Relaxed structures: Si6GeSn5

In Si6GeSn5, every Si atom was replaced by V, Mo, Ta or Pb. Each began in the structure of Si6GeSn5, and the atoms and the lattice relaxed within its symmetry.

Si6GeSn5 (P3m1), relaxed in r2SCAN:
{"group": "P3m1", "cell": {"a": 4.181, "c": 20.754}, "sites": [["Ge", "1a", 0, 0, 0.3078], ["Si", "1a", 0, 0, 0.1918], ["Si", "1a", 0, 0, 0.5351], ["Si", "1a", 0, 0, 0.6495], ["Si", "1c", "2/3", "1/3", 0.0218], ["Si", "1c", "2/3", "1/3", 0.6831], ["Si", "1c", "2/3", "1/3", 0.7976], ["Sn", "1a", 0, 0, 0.8416], ["Sn", "1a", 0, 0, 0.9782], ["Sn", "1c", "2/3", "1/3", 0.1476], ["Sn", "1c", "2/3", "1/3", 0.3548], ["Sn", "1c", "2/3", "1/3", 0.4911]]}

Si6GeSn5 (P3m1), relaxed in PBEsol:
{"group": "P3m1", "cell": {"a": 4.167, "c": 20.674}, "sites": [["Ge", "1a", 0, 0, 0.3079], ["Si", "1a", 0, 0, 0.1917], ["Si", "1a", 0, 0, 0.5355], ["Si", "1a", 0, 0, 0.6501], ["Si", "1c", "2/3", "1/3", 0.0215], ["Si", "1c", "2/3", "1/3", 0.6826], ["Si", "1c", "2/3", "1/3", 0.7973], ["Sn", "1a", 0, 0, 0.8413], ["Sn", "1a", 0, 0, 0.9777], ["Sn", "1c", "2/3", "1/3", 0.1473], ["Sn", "1c", "2/3", "1/3", 0.3554], ["Sn", "1c", "2/3", "1/3", 0.4916]]}

V6GeSn5 (P3m1), spin-polarized, unstable to distortion according to a learned potential, relaxed in PBEsol (doubtful):
{"group": "P3m1", "cell": {"a": 4.137, "c": 18.905}, "sites": [["Ge", "1a", 0, 0, 0.2718], ["Sn", "1a", 0, 0, 0.8305], ["Sn", "1a", 0, 0, 0.9776], ["Sn", "1c", "2/3", "1/3", 0.1908], ["Sn", "1c", "2/3", "1/3", 0.3569], ["Sn", "1c", "2/3", "1/3", 0.5131], ["V", "1a", 0, 0, 0.1171], ["V", "1a", 0, 0, 0.5936], ["V", "1a", 0, 0, 0.6898], ["V", "1c", "2/3", "1/3", 0.054], ["V", "1c", "2/3", "1/3", 0.6544], ["V", "1c", "2/3", "1/3", 0.7504]]}

Pb6GeSn5 (P3m1), unstable to distortion according to a learned potential, relaxed in PBEsol:
{"group": "P3m1", "cell": {"a": 4.688, "c": 23.226}, "sites": [["Ge", "1a", 0, 0, 0.3149], ["Pb", "1a", 0, 0, 0.1961], ["Pb", "1a", 0, 0, 0.5102], ["Pb", "1a", 0, 0, 0.6387], ["Pb", "1c", "2/3", "1/3", 0.027], ["Pb", "1c", "2/3", "1/3", 0.6887], ["Pb", "1c", "2/3", "1/3", 0.8172], ["Sn", "1a", 0, 0, 0.8611], ["Sn", "1a", 0, 0, 0.9831], ["Sn", "1c", "2/3", "1/3", 0.1522], ["Sn", "1c", "2/3", "1/3", 0.3438], ["Sn", "1c", "2/3", "1/3", 0.4668]]}
